Relaxed structures: LuNi5

In LuNi5, every Ni atom was replaced by Co, Cu or Pt. Each began in the structure of LuNi5, and the atoms and the lattice relaxed within its symmetry.

LuNi5 (P6/mmm), spin-polarized, relaxed in r2SCAN (VASP):
{"group": "P6/mmm", "cell": {"a": 4.789, "c": 3.912}, "sites": [["Lu", "1a", 0, 0, 0], ["Ni", "2c", "1/3", "2/3", 0], ["Ni", "3g", 0, 0.5, 0.5]]}

LuCo5 (P6/mmm), spin-polarized, relaxed in PBEsol (VASP):
{"group": "P6/mmm", "cell": {"a": 4.776, "c": 3.896}, "sites": [["Co", "2c", "1/3", "2/3", 0], ["Co", "3g", 0, 0.5, 0.5], ["Lu", "1a", 0, 0, 0]]}

LuCu5 (P6/mmm), relaxed in PBEsol (VASP):
{"group": "P6/mmm", "cell": {"a": 4.915, "c": 4.014}, "sites": [["Cu", "2c", "1/3", "2/3", 0], ["Cu", "3g", 0, 0.5, 0.5], ["Lu", "1a", 0, 0, 0]]}

LuPt5 (P6/mmm), unstable to distortion according to a learned potential, relaxed in r2SCAN (VASP):
{"group": "P6/mmm", "cell": {"a": 5.273, "c": 4.452}, "sites": [["Lu", "1a", 0, 0, 0], ["Pt", "2c", "1/3", "2/3", 0], ["Pt", "3g", 0, 0.5, 0.5]]}

LuCu5 (P6/mmm), held on the lattice of LuNi5, relaxed in r2SCAN (VASP):
{"group": "P6/mmm", "cell": {"a": 4.789, "c": 3.912}, "sites": [["Cu", "2c", "1/3", "2/3", 0], ["Cu", "3g", 0, 0.5, 0.5], ["Lu", "1a", 0, 0, 0]]}

LuCu5 (P6/mmm), held on the lattice of LuNi5, relaxed in PBEsol (VASP):
{"group": "P6/mmm", "cell": {"a": 4.761, "c": 3.897}, "sites": [["Cu", "2c", "1/3", "2/3", 0], ["Cu", "3g", 0, 0.5, 0.5], ["Lu", "1a", 0, 0, 0]]}
